Relaxed structures: K2SI3Br3

Biaxial strain was applied to K2SI3Br3 in the (001) plane. Positive strain is tensile. The atoms and the rest of the lattice relaxed, so that the only stress is the imposed one.

K2SI3Br3 (Fmm2), unstable to distortion according to a learned potential, relaxed in HSE06 (VASP):
{"group": "Fmm2", "cell": {"a": 10.713, "b": 10.988, "c": 10.961}, "sites": [["Br", "4a", 0, 0, 0.233], ["Br", "8d", 0.2312, 0, 0.0023], ["I", "4a", 0, 0, 0.76], ["I", "8c", 0, 0.2456, 0.0012], ["K", "8b", 0.25, 0.25, 0.2494], ["S", "4a", 0, 0, 0.0013]]}

K2SI3Br3 (Fmm2), unstable to distortion according to a learned potential, relaxed in LDA (SIESTA):
{"group": "Fmm2", "cell": {"a": 10.229, "b": 10.314, "c": 10.352}, "sites": [["Br", "4a", 0, 0, 0.7494], ["Br", "8d", 0.2432, 0, 0.9951], ["I", "4a", 0, 0, 0.2515], ["I", "8c", 0, 0.238, 0.5033], ["K", "8b", 0.25, 0.25, 0.2535], ["S", "4a", 0, 0, 0.9954]]}

K2SI3Br3 (Fmm2), +0.8% biaxial strain in the (001) plane, relaxed in HSE06 (VASP):
{"group": "Fmm2", "cell": {"a": 10.805, "b": 11.078, "c": 10.877}, "sites": [["Br", "4a", 0, 0, 0.7656], ["Br", "8d", 0.2295, 0, 0.9977], ["I", "4a", 0, 0, 0.2421], ["I", "8c", 0, 0.2438, 0.9986], ["K", "8b", 0.25, 0.25, 0.2505], ["S", "4a", 0, 0, 0.9987]]}

K2SI3Br3 (Fmm2), +0.8% biaxial strain in the (001) plane, relaxed in PBEsol (VASP):
{"group": "Fmm2", "cell": {"a": 10.538, "b": 10.787, "c": 10.622}, "sites": [["Br", "4a", 0, 0, 0.2406], ["Br", "8d", 0.2361, 0, 0.0028], ["I", "4a", 0, 0, 0.7517], ["I", "8c", 0, 0.2494, 0.5008], ["K", "8b", 0.25, 0.25, 0.2495], ["S", "4a", 0, 0, 0.0017]]}

K2SI3Br3 (Fmm2), +0.8% biaxial strain in the (001) plane, relaxed in r2SCAN (VASP):
{"group": "Fmm2", "cell": {"a": 10.656, "b": 11.074, "c": 10.822}, "sites": [["Br", "4a", 0, 0, 0.2388], ["Br", "8d", 0.2354, 0, 0.0025], ["I", "4a", 0, 0, 0.7541], ["I", "8c", 0, 0.2469, 0.001], ["K", "8b", 0.25, 0.25, 0.2494], ["S", "4a", 0, 0, 0.0013]]}

K2SI3Br3 (Fmm2), +0.8% biaxial strain in the (001) plane, relaxed in LDA (SIESTA):
{"group": "Fmm2", "cell": {"a": 10.312, "b": 10.394, "c": 10.249}, "sites": [["Br", "4a", 0, 0, 0.747], ["Br", "8d", 0.2417, 0, 0.9951], ["I", "4a", 0, 0, 0.254], ["I", "8c", 0, 0.2396, 0.5034], ["K", "8b", 0.25, 0.25, 0.2534], ["S", "4a", 0, 0, 0.9953]]}

K2SI3Br3 (Fmm2), +1.6% biaxial strain in the (001) plane, relaxed in HSE06 (VASP):
{"group": "Fmm2", "cell": {"a": 10.891, "b": 11.166, "c": 10.781}, "sites": [["Br", "4a", 0, 0, 0.2362], ["Br", "8d", 0.2278, 0, 0.0022], ["I", "4a", 0, 0, 0.7556], ["I", "8c", 0, 0.242, 0.0014], ["K", "8b", 0.25, 0.25, 0.2498], ["S", "4a", 0, 0, 0.0012]]}

K2SI3Br3 (Fmm2), +1.6% biaxial strain in the (001) plane, relaxed in PBEsol (VASP):
{"group": "Fmm2", "cell": {"a": 10.621, "b": 10.873, "c": 10.512}, "sites": [["Br", "4a", 0, 0, 0.7574], ["Br", "8d", 0.2344, 0, 0.9974], ["I", "4a", 0, 0, 0.2511], ["I", "8c", 0, 0.2488, 0.9991], ["K", "8b", 0.25, 0.25, 0.2501], ["S", "4a", 0, 0, 0.9984]]}

K2SI3Br3 (Fmm2), +1.6% biaxial strain in the (001) plane, relaxed in r2SCAN (VASP):
{"group": "Fmm2", "cell": {"a": 10.741, "b": 11.162, "c": 10.719}, "sites": [["Br", "4a", 0, 0, 0.7592], ["Br", "8d", 0.2337, 0, 0.9976], ["I", "4a", 0, 0, 0.2484], ["I", "8c", 0, 0.2452, 0.9989], ["K", "8b", 0.25, 0.25, 0.2503], ["S", "4a", 0, 0, 0.9988]]}

K2SI3Br3 (Fmm2), +1.6% biaxial strain in the (001) plane, relaxed in LDA (SIESTA):
{"group": "Fmm2", "cell": {"a": 10.394, "b": 10.477, "c": 10.138}, "sites": [["Br", "4a", 0, 0, 0.7444], ["Br", "8d", 0.2401, 0, 0.995], ["I", "4a", 0, 0, 0.2567], ["I", "8c", 0, 0.2414, 0.5035], ["K", "8b", 0.25, 0.25, 0.2534], ["S", "4a", 0, 0, 0.9952]]}

K2SI3Br3 (Fmm2), +2.4% biaxial strain in the (001) plane, relaxed in HSE06 (VASP):
{"group": "Fmm2", "cell": {"a": 10.976, "b": 11.254, "c": 10.674}, "sites": [["Br", "4a", 0, 0, 0.2382], ["Br", "8d", 0.2262, 0, 0.0021], ["I", "4a", 0, 0, 0.7529], ["I", "8c", 0, 0.2403, 0.0015], ["K", "8b", 0.25, 0.25, 0.2502], ["S", "4a", 0, 0, 0.0011]]}

K2SI3Br3 (Fmm2), +2.4% biaxial strain in the (001) plane, relaxed in PBEsol (VASP):
{"group": "Fmm2", "cell": {"a": 10.705, "b": 10.958, "c": 10.395}, "sites": [["Br", "4a", 0, 0, 0.7552], ["Br", "8d", 0.2328, 0, 0.9975], ["I", "4a", 0, 0, 0.2541], ["I", "8c", 0, 0.2471, 0.9988], ["K", "8b", 0.25, 0.25, 0.2497], ["S", "4a", 0, 0, 0.9985]]}

K2SI3Br3 (Fmm2), +2.4% biaxial strain in the (001) plane, relaxed in r2SCAN (VASP):
{"group": "Fmm2", "cell": {"a": 10.825, "b": 11.25, "c": 10.609}, "sites": [["Br", "4a", 0, 0, 0.2429], ["Br", "8d", 0.2321, 0, 0.0023], ["I", "4a", 0, 0, 0.7489], ["I", "8c", 0, 0.2435, 0.0012], ["K", "8b", 0.25, 0.25, 0.2501], ["S", "4a", 0, 0, 0.0012]]}

K2SI3Br3 (Fmm2), +2.4% biaxial strain in the (001) plane, relaxed in LDA (SIESTA):
{"group": "Fmm2", "cell": {"a": 10.475, "b": 10.559, "c": 10.017}, "sites": [["Br", "4a", 0, 0, 0.7416], ["Br", "8d", 0.2386, 0, 0.995], ["I", "4a", 0, 0, 0.2598], ["I", "8c", 0, 0.2431, 0.5034], ["K", "8b", 0.25, 0.25, 0.2534], ["S", "4a", 0, 0, 0.995]]}

K2SI3Br3 (Fmm2), +2.4% biaxial strain in the (001) plane, other dimensions held, relaxed in HSE06 (VASP):
{"group": "Fmm2", "cell": {"a": 10.976, "b": 11.254, "c": 10.969}, "sites": [["Br", "4a", 0, 0, 0.2326], ["Br", "8d", 0.2264, 0, 0.0027], ["I", "4a", 0, 0, 0.7593], ["I", "8c", 0, 0.2406, 0.0018], ["K", "8b", 0.25, 0.25, 0.2487], ["S", "4a", 0, 0, 0.0015]]}

K2SI3Br3 (Fmm2), +2.4% biaxial strain in the (001) plane, other dimensions held, relaxed in PBEsol (VASP):
{"group": "Fmm2", "cell": {"a": 10.705, "b": 10.958, "c": 10.723}, "sites": [["Br", "4a", 0, 0, 0.2383], ["Br", "8d", 0.233, 0, 0.003], ["I", "4a", 0, 0, 0.7528], ["I", "8c", 0, 0.2476, 0.0014], ["K", "8b", 0.25, 0.25, 0.2492], ["S", "4a", 0, 0, 0.0017]]}

K2SI3Br3 (Fmm2), +2.4% biaxial strain in the (001) plane, other dimensions held, relaxed in r2SCAN (VASP):
{"group": "Fmm2", "cell": {"a": 10.825, "b": 11.25, "c": 10.92}, "sites": [["Br", "4a", 0, 0, 0.2368], ["Br", "8d", 0.2323, 0, 0.0029], ["I", "4a", 0, 0, 0.7552], ["I", "8c", 0, 0.244, 0.0015], ["K", "8b", 0.25, 0.25, 0.2489], ["S", "4a", 0, 0, 0.0015]]}

K2SI3Br3 (Fmm2), +2.4% biaxial strain in the (001) plane, other dimensions held, relaxed in LDA (SIESTA):
{"group": "Fmm2", "cell": {"a": 10.475, "b": 10.559, "c": 10.354}, "sites": [["Br", "4a", 0, 0, 0.7496], ["Br", "8d", 0.2388, 0, 0.9945], ["I", "4a", 0, 0, 0.2534], ["I", "8c", 0, 0.2422, 0.5025], ["K", "8b", 0.25, 0.25, 0.2537], ["S", "4a", 0, 0, 0.9956]]}
